Relaxed structures: Zn2SSe

Superlattices of Zn2SSe and Mg2SSe were built with (001) interfaces. Each has n planes of Zn and then n of Mg, and n was varied. Indices refer to the conventional cell of the ordered crystal (Pmc21). On the hexagonal axes of the simpler crystal in which S and Se aren't told apart, (001) is of the type {0001}. Each stands free: its atoms and lattice relaxed, so the two kinds of layer share one in-plane lattice. The two pure crystals are given unstrained, in the same structure.

Zn2SSe (Pmc21), relaxed in PBE (Quantum ESPRESSO):
{"group": "Pmc2_1", "cell": {"a": 3.942, "b": 6.83, "c": 6.469}, "sites": [["S", "2a", 0, 0.336, 0.375], ["Se", "2b", 0.5, 0.1684, 0.8743], ["Zn", "2a", 0, 0.3429, 0.0094], ["Zn", "2b", 0.5, 0.177, 0.4914]]}

MgZnSSe (Pm), 1 + 1 superlattice, relaxed in PBE (Quantum ESPRESSO):
{"group": "Pm", "cell": {"a": 6.599, "b": 4.041, "c": 6.998, "beta": 90.05}, "sites": [["Mg", "1a", 0.4896, 0, 0.6566], ["Mg", "1b", 0.5137, 0.5, 0.1765], ["S", "1a", 0.1147, 0, 0.6646], ["S", "1a", 0.6333, 0, 0.3362], ["Se", "1b", 0.1185, 0.5, 0.1688], ["Se", "1b", 0.6321, 0.5, 0.8306], ["Zn", "1a", 0.9916, 0, 0.3428], ["Zn", "1b", 0.0065, 0.5, 0.8239]]}

MgZnSSe (Pm), 2 + 2 superlattice, relaxed in PBE (Quantum ESPRESSO):
{"group": "Pm", "cell": {"a": 6.992, "b": 4.037, "c": 13.217, "beta": 90.03}, "sites": [["Mg", "1a", 0.3425, 0, 0.4903], ["Mg", "1a", 0.6561, 0, 0.7486], ["Mg", "1b", 0.1765, 0.5, 0.7608], ["Mg", "1b", 0.8256, 0.5, 0.5017], ["S", "1a", 0.3355, 0, 0.3031], ["S", "1a", 0.3362, 0, 0.8212], ["S", "1a", 0.6642, 0, 0.0621], ["S", "1a", 0.6643, 0, 0.5622], ["Se", "1b", 0.1678, 0.5, 0.0614], ["Se", "1b", 0.1706, 0.5, 0.5648], ["Se", "1b", 0.8301, 0.5, 0.8204], ["Se", "1b", 0.8315, 0.5, 0.305], ["Zn", "1a", 0.3434, 0, 0.0001], ["Zn", "1a", 0.6576, 0, 0.2416], ["Zn", "1b", 0.1758, 0.5, 0.249], ["Zn", "1b", 0.8221, 0.5, 0.0077]]}

Mg2SSe (Pmc21), relaxed in PBE (Quantum ESPRESSO):
{"group": "Pmc2_1", "cell": {"a": 4.154, "b": 7.195, "c": 6.671}, "sites": [["Mg", "2a", 0, 0.3433, 0.0075], ["Mg", "2b", 0.5, 0.176, 0.4874], ["S", "2a", 0, 0.3355, 0.3781], ["Se", "2b", 0.5, 0.1693, 0.877]]}
